Relaxed structures: In3GaSe3S

Biaxial strain was applied to a sheet of In3GaSe3S in its plane. Positive strain is tensile. Only the atoms relaxed in the strained cells.

A sheet of In3GaSe3S, -1.5% biaxial strain in its plane, relaxed in r2SCAN (VASP):
8
Lattice="3.8536 0 0 0 6.7055 0 0 0 18.3523" pbc="T T F"
Se 1.927 1.181 6.465
Se 0 4.437 6.572
In 0 0.029 7.78
In 1.927 3.341 7.968
In 0 0.028 10.551
Ga 1.927 3.351 10.613
S 0 4.392 11.574
Se 1.927 1.238 11.883

A sheet of In3GaSe3S, -1.5% biaxial strain in its plane, relaxed in PBEsol (VASP):
8
Lattice="3.8166 0 0 0 6.6425 0 0 0 18.3523" pbc="T T F"
Se 1.908 1.176 6.453
Se 0 4.386 6.563
In 0 0.027 7.783
In 1.908 3.307 7.985
In 0 0.029 10.534
Ga 1.908 3.323 10.61
S 0 4.356 11.588
Se 1.908 1.223 11.89

A sheet of In3GaSe3S, -0.75% biaxial strain in its plane, relaxed in r2SCAN (VASP):
8
Lattice="3.8829 0 0 0 6.7566 0 0 0 18.3523" pbc="T T F"
Se 1.941 1.188 6.483
Se 0 4.474 6.584
In 0 0.028 7.783
In 1.941 3.369 7.963
In 0 0.025 10.556
Ga 1.941 3.378 10.608
S 0 4.423 11.56
Se 1.941 1.25 11.867

A sheet of In3GaSe3S, -0.75% biaxial strain in its plane, relaxed in PBEsol (VASP):
8
Lattice="3.8457 0 0 0 6.6931 0 0 0 18.3523" pbc="T T F"
Se 1.923 1.182 6.472
Se 0 4.424 6.574
In 0 0.025 7.787
In 1.923 3.336 7.978
In 0 0.025 10.541
Ga 1.923 3.35 10.604
S 0 4.385 11.574
Se 1.923 1.236 11.875

A sheet of In3GaSe3S, +0.75% biaxial strain in its plane, relaxed in r2SCAN (VASP):
8
Lattice="3.9416 0 0 0 6.8587 0 0 0 18.3523" pbc="T T F"
Se 1.971 1.198 6.52
Se 0 4.545 6.607
In 0 0.023 7.79
In 1.971 3.423 7.952
In 0 0.021 10.567
Ga 1.971 3.437 10.598
S 0 4.486 11.534
Se 1.971 1.276 11.835

A sheet of In3GaSe3S, +0.75% biaxial strain in its plane, relaxed in PBEsol (VASP):
8
Lattice="3.9038 0 0 0 6.7942 0 0 0 18.3523" pbc="T T F"
Se 1.952 1.193 6.51
Se 0 4.498 6.597
In 0 0.022 7.796
In 1.952 3.392 7.967
In 0 0.019 10.552
Ga 1.952 3.405 10.593
S 0 4.445 11.547
Se 1.952 1.261 11.843

A sheet of In3GaSe3S, +1.5% biaxial strain in its plane, relaxed in r2SCAN (VASP):
8
Lattice="3.971 0 0 0 6.9098 0 0 0 18.3523" pbc="T T F"
Se 1.985 1.205 6.538
Se 0 4.582 6.62
In 0 0.023 7.793
In 1.985 3.451 7.948
In 0 0.018 10.572
Ga 1.985 3.462 10.594
S 0 4.517 11.52
Se 1.985 1.287 11.82

A sheet of In3GaSe3S, +1.5% biaxial strain in its plane, relaxed in PBEsol (VASP):
8
Lattice="3.9329 0 0 0 6.8448 0 0 0 18.3523" pbc="T T F"
Se 1.966 1.199 6.528
Se 0 4.534 6.609
In 0 0.02 7.799
In 1.966 3.419 7.961
In 0 0.017 10.558
Ga 1.966 3.432 10.589
S 0 4.477 11.533
Se 1.966 1.273 11.827
